Relaxed structures: Mg4CuO5

In Mg4CuO5, one Cu atom in 5 was replaced by Ag, Sb or Au. All runs used one cell of 50 atoms, in which the atoms and the lattice relaxed.

Mg4CuO5 (I4/mmm), spin-polarized, relaxed in r2SCAN:
{"group": "I4/mmm", "cell": {"a": 2.985, "c": 20.872}, "sites": [["Cu", "2a", 0, 0, 0], ["Mg", "4e", 0, 0, 0.1999], ["Mg", "4e", 0, 0, 0.4019], ["O", "2b", 0, 0, 0.5], ["O", "4e", 0, 0, 0.0997], ["O", "4e", 0, 0, 0.3004]]}

Mg4CuO5 (I4/mmm), spin-polarized, relaxed in PBEsol:
{"group": "I4/mmm", "cell": {"a": 2.98, "c": 20.989}, "sites": [["Cu", "2a", 0, 0, 0], ["Mg", "4e", 0, 0, 0.2], ["Mg", "4e", 0, 0, 0.4019], ["O", "2b", 0, 0, 0.5], ["O", "4e", 0, 0, 0.0999], ["O", "4e", 0, 0, 0.3004]]}

Ag substituting for Cu in Mg4CuO5 (I4/mmm), 1 in 5, spin-polarized, relaxed in r2SCAN:
{"group": "I4/m", "cell": {"a": 6.705, "c": 21.033}, "sites": [["Ag", "2a", 0, 0, 0], ["Cu", "8h", 0.1047, 0.2945, 0.5], ["Mg", "4e", 0, 0, 0.2014], ["Mg", "4e", 0, 0, 0.4014], ["Mg", "16i", 0.1, 0.301, 0.0994], ["Mg", "16i", 0.1008, 0.3005, 0.2997], ["O", "2b", 0, 0, 0.5], ["O", "4e", 0, 0, 0.1058], ["O", "4e", 0, 0, 0.3006], ["O", "8h", 0.1206, 0.3256, 0], ["O", "16i", 0.1008, 0.3015, 0.2002], ["O", "16i", 0.1025, 0.3003, 0.3997]]}

Ag substituting for Cu in Mg4CuO5 (I4/mmm), 1 in 5, spin-polarized, relaxed in PBEsol (doubtful):
{"group": "I4/m", "cell": {"a": 6.685, "c": 21.176}, "sites": [["Ag", "2a", 0, 0, 0], ["Cu", "8h", 0.1056, 0.2958, 0.5], ["Mg", "4e", 0, 0, 0.2012], ["Mg", "4e", 0, 0, 0.4015], ["Mg", "16i", 0.1003, 0.3019, 0.0996], ["Mg", "16i", 0.1006, 0.3002, 0.2996], ["O", "2b", 0, 0, 0.5], ["O", "4e", 0, 0, 0.1047], ["O", "4e", 0, 0, 0.3004], ["O", "8h", 0.1174, 0.3241, 0], ["O", "16i", 0.1004, 0.301, 0.2002], ["O", "16i", 0.1025, 0.3004, 0.3991]]}

Sb substituting for Cu in Mg4CuO5 (I4/mmm), 1 in 5, spin-polarized, relaxed in r2SCAN:
{"group": "I4/m", "cell": {"a": 6.704, "c": 21.363}, "sites": [["Cu", "8h", 0.0904, 0.2842, 0.5], ["Mg", "4e", 0, 0, 0.2019], ["Mg", "4e", 0, 0, 0.3996], ["Mg", "16i", 0.1007, 0.299, 0.2988], ["Mg", "16i", 0.1032, 0.3113, 0.1016], ["O", "2b", 0, 0, 0.5], ["O", "4e", 0, 0, 0.0968], ["O", "4e", 0, 0, 0.2987], ["O", "8h", 0.0689, 0.286, 0], ["O", "16i", 0.0985, 0.2981, 0.2006], ["O", "16i", 0.1027, 0.2996, 0.395], ["Sb", "2a", 0, 0, 0]]}

Sb substituting for Cu in Mg4CuO5 (I4/mmm), 1 in 5, spin-polarized, relaxed in PBEsol:
{"group": "I4/m", "cell": {"a": 6.711, "c": 21.39}, "sites": [["Cu", "8h", 0.0919, 0.2821, 0.5], ["Mg", "4e", 0, 0, 0.2017], ["Mg", "4e", 0, 0, 0.3996], ["Mg", "16i", 0.1007, 0.2991, 0.2988], ["Mg", "16i", 0.1031, 0.3115, 0.1012], ["O", "2b", 0, 0, 0.5], ["O", "4e", 0, 0, 0.0973], ["O", "4e", 0, 0, 0.2987], ["O", "8h", 0.0652, 0.2893, 0], ["O", "16i", 0.0985, 0.2983, 0.2005], ["O", "16i", 0.1029, 0.2992, 0.3954], ["Sb", "2a", 0, 0, 0]]}

Au substituting for Cu in Mg4CuO5 (I4/mmm), 1 in 5, spin-polarized, relaxed in r2SCAN:
{"group": "I4/m", "cell": {"a": 6.718, "c": 21.06}, "sites": [["Au", "2a", 0, 0, 0], ["Cu", "8h", 0.1073, 0.2911, 0.5], ["Mg", "4e", 0, 0, 0.2011], ["Mg", "4e", 0, 0, 0.4011], ["Mg", "16i", 0.1009, 0.3, 0.2995], ["Mg", "16i", 0.1015, 0.3057, 0.0996], ["O", "2b", 0, 0, 0.5], ["O", "4e", 0, 0, 0.1016], ["O", "4e", 0, 0, 0.3], ["O", "8h", 0.1248, 0.3334, 0], ["O", "16i", 0.0996, 0.2998, 0.2002], ["O", "16i", 0.1041, 0.3007, 0.398]]}

Au substituting for Cu in Mg4CuO5 (I4/mmm), 1 in 5, spin-polarized, relaxed in PBEsol (doubtful):
{"group": "I4/m", "cell": {"a": 6.692, "c": 21.235}, "sites": [["Au", "2a", 0, 0, 0], ["Cu", "8h", 0.1082, 0.2931, 0.5], ["Mg", "4e", 0, 0, 0.2013], ["Mg", "4e", 0, 0, 0.4008], ["Mg", "16i", 0.1008, 0.2997, 0.2993], ["Mg", "16i", 0.102, 0.3071, 0.0998], ["O", "2b", 0, 0, 0.5], ["O", "4e", 0, 0, 0.0991], ["O", "4e", 0, 0, 0.2997], ["O", "8h", 0.1191, 0.3319, 0], ["O", "16i", 0.099, 0.299, 0.2002], ["O", "16i", 0.1041, 0.3003, 0.397]]}
